Relaxed structures: GaAl4As5

One point defect at a time was put into GaAl4As5: As vacancy (next to 4 Al); As vacancy (next to 2 Al and 2 Ga); Al interstitial. The perfect cell has 30 atoms. Its lattice was held, and the atoms relaxed.

A neutral As vacancy (next to 4 Al) in GaAl4As5 (Imm2), 30-atom cell, spin-polarized, relaxed in PBEsol (GPAW):
29
Lattice="-4.0228 0 -5.683 -8.0455 0 5.683 2.0114 10.0519 2.8415" pbc="T T T"
As -3.852 7.976 -1.565
As -4.048 4.041 -1.478
As -7.997 0.004 -1.426
Al -0.069 2.012 -0.064
Ga -3.97 10.006 -0.068
Al -8.048 2.04 -0.003
Al -4.011 2.022 -0.027
Al -4.023 6.042 -0.049
Al 0.108 5.804 0.169
Al -8.225 6.209 0.315
As -10.102 2.015 1.366
As -6.019 2.081 1.412
As -2.04 2.05 1.449
As -2.03 6.004 1.433
As -6.018 6.071 1.443
As -2.006 10.024 1.436
Al -10.249 4.228 2.532
Al -9.801 7.782 2.654
Ga -6.002 0.061 2.834
Al -6.069 4.069 2.886
Al -2.137 4.064 2.942
Al -1.958 8.002 2.867
Al -5.97 8.059 2.894
As -8.212 4.038 4.118
As -3.974 8.05 4.33
As -4.148 4.171 4.442
As -7.948 7.885 4.368
Ga -8.045 10.014 5.674
As -6.004 9.976 7.108

A neutral As vacancy (next to 2 Al and 2 Ga) in GaAl4As5 (Imm2), 30-atom cell, relaxed in PBEsol (GPAW):
29
Lattice="-4.0228 0 -5.683 -8.0455 0 5.683 2.0114 10.0519 2.8415" pbc="T T T"
Ga -6.053 0 -2.885
Al -2.052 4.031 -2.894
As -3.985 8.078 -1.515
As -8.023 0 -1.386
As -4.047 0 -1.436
As -4.037 3.999 -1.422
Al -0.041 6.021 -0.052
Al -8.025 2.008 0.034
Al -4.072 1.969 0.026
Al -8.029 6.026 -0.013
Al -4.003 6.051 -0.05
As -1.974 1.974 1.327
As -10.068 1.944 1.413
As -10.073 6.116 1.38
As -6.008 6.05 1.407
As -2.026 6.053 1.419
As -6.063 1.957 1.518
Al -10.018 8.25 2.705
Al -6.018 4.026 2.829
Al -1.991 4.001 2.792
Al -6.013 8.044 2.875
Al -2.061 8.083 2.867
Ga -9.866 0 3.075
Ga -6.204 0 3.131
As -8.061 3.936 4.222
As -3.997 4.001 4.249
As -8.057 8.108 4.254
As -4.051 8.095 4.359
Al -8.006 1.801 5.546

A neutral Al interstitial in GaAl4As5 (Imm2), 30-atom cell, relaxed in PBEsol (GPAW):
31
Lattice="-4.0228 0 -5.683 -8.0455 0 5.683 2.0114 10.0519 2.8415" pbc="T T T"
Ga -6.035 0.069 -2.878
Al -2.099 8.077 -2.788
As -4.012 4.1 -1.488
As -8.049 0.017 -1.433
As -4.034 0.047 -1.429
As -4.073 8.08 -1.396
Al -8.146 2.045 -0.071
Al -3.985 2.093 -0.091
Al -8.023 5.878 -0.135
Al -4.026 6.06 -0.018
As -6.07 2.315 1.182
Al -8.003 8.217 1.271
As -10.072 2.07 1.414
As -2.006 2.056 1.358
As -10.027 6.091 1.363
As -6.042 6.133 1.397
As -2.017 6.082 1.4
Ga -6.014 0.387 2.616
Ga -10.069 0.048 2.822
Al -10.046 4.093 2.806
Al -6.111 4.141 2.802
Al -1.992 4.057 2.781
Al -1.987 8.084 2.813
Al -5.926 8.09 2.964
As -4.057 3.95 4.098
As -8.011 0.04 4.224
As -8.066 4.066 4.25
As -8.05 8.084 4.247
As -3.925 8.087 4.327
Al -8.028 2.05 5.654
Al -8.054 6.069 5.663
